NiAg4 (Immm)

This crystal was derived from AuAg4 (Immm) by replacing Au by Ni.

How was it computed?
The geometry is from r2SCAN (500 eV cutoff) under symmetry constraints. Values from the hybrid HSE06, PBEsol and the machine-learned potential SevenNet-l3i5 follow a separate relaxation.

Computing times, on virtual CPUs of a shared AMD EPYC server
Method | k-points | One run
r2SCAN | 14×14×14 | 3.1 min on 1 CPU
PBEsol | 14×14×14 | 1.8 min on 1 CPU
r2SCAN+rVV10 | 14×14×14 | 1.8 min on 1 CPU
HSE06 | 11×11×11 | 50 s on 16 CPUs
HSE12 | 11×11×11 | 74 s on 16 CPUs
SevenNet-l3i5 | n/a | under 1 s on 1 CPU
One run is the wall time to compute the 5-atom cell from scratch, at fixed geometry with those k-points, plus any analysis of its bands, orbitals and charges, which differs between methods.

The properties listed below are for a state with no moment on Ni. HSE06 tends to make a metal's bands too wide and its moments too large, so a GGA is often nearer to measurement. The density of states is a broadened average over interpolated bands, and can be 20% or more from the value at the Fermi level itself.

Where are the atoms?
The crystal is orthorhombic (Immm). Its primitive cell in fractional coordinates:
a, b, c = 2.861, 3.845, 7.598 Å; α, β, γ = 104.66°, 100.85°, 90°
Ag 0.8041 0.8041 0.6082
Ag 0.1959 0.1959 0.3918
Ag 0.5931 0.5931 0.1861
Ag 0.4069 0.4069 0.8139
Ni 0 0 0

What is known of its stability?
At 0 K, PBEsol finds no imaginary vibration at the zone centre. In r2SCAN it is unstable against its elements.

What does the calculation predict?
Formation energy (eV/atom): r2SCAN gives 0.169, HSE06 gives 0.182, PBEsol gives 0.140, SevenNet-l3i5 gives 0.148
Volume per atom (Å³): r2SCAN gives 15.86, HSE06 gives 16.20, PBEsol gives 15.38, SevenNet-l3i5 gives 16.79
Bulk modulus (GPa): r2SCAN gives 118, PBEsol gives 134, SevenNet-l3i5 gives 114
Density of states at E_F (states/eV per atom): r2SCAN gives 0.47, HSE06 gives 0.29, PBEsol gives 0.51
Shear modulus (GPa): r2SCAN gives 30, PBEsol gives 36, SevenNet-l3i5 gives 32
Debye temperature from elasticity (K): r2SCAN gives 228, PBEsol gives 250, SevenNet-l3i5 gives 240
Highest phonon at Γ (cm⁻¹): PBEsol gives 193, SevenNet-l3i5 gives 188

It has no band gap in r2SCAN, and the states at the Fermi level are mainly Ni d and Ag s. It has none in HSE06 or HSE12 either.